Relaxed structures: AlB2N3

One point defect at a time was put into AlB2N3: B vacancy; Al-on-B antisite. The perfect cell has 36 atoms. Its lattice was held, and the atoms relaxed.

AlB2N3 (Cm), relaxed in rev-vdW-DF2 (VASP):
{"group": "Cm", "cell": {"a": 4.639, "b": 7.941, "c": 3.192, "beta": 113.66}, "sites": [["Al", "2a", 0.1018, 0.5, 0.8112], ["B", "4b", 0.1772, 0.1706, 0.0398], ["N", "2a", 0.3398, 0, 0.149], ["N", "4b", 0.3534, 0.3121, 0.9842]]}

A neutral Al-on-B antisite in AlB2N3 (Cm), 36-atom cell, relaxed in rev-vdW-DF2 (VASP):
36
Lattice="-0.4794 -3.9704 5.8333 -0.4794 3.9704 5.8333 -6.9532 -3.9704 -0.2823" pbc="T T T"
Al -5.248 -3.805 2.269
N -4.338 -2.334 2.754
B -5.279 -1.251 2.848
N -2.034 -1.402 2.851
B -2.929 -2.522 2.954
B -0.634 -1.245 2.979
B -0.645 1.438 3.036
N -6.987 -3.898 3.068
Al -6.706 -4 4.982
Al -2.037 -4.027 5.189
Al -4.475 -0.154 5.188
N -5.612 -2.635 5.424
N -5.777 -5.477 5.509
N -3.41 -1.603 5.628
N -1.311 2.323 5.585
B -4.255 -2.773 5.737
N -1.1 -2.55 5.739
N -3.574 1.338 5.705
B -6.637 -6.594 5.752
B -4.36 -5.411 5.798
B -2.162 1.235 5.816
B -2.004 -1.438 5.865
N -3.681 -4.093 6.163
Al -6.768 -1.579 6.235
N -1.45 -0.075 6.195
N -6.037 0.091 6.257
Al -3.468 -3.92 8.096
N -7.125 -2.337 8.114
Al -1.159 0.032 8.105
N -7.173 -5.384 8.445
B -5.716 -2.524 8.636
N -2.54 -2.405 8.584
N -4.848 -1.392 8.563
B -3.415 -1.277 8.737
N -5.182 -3.868 9.021
N -2.812 0.081 9.069
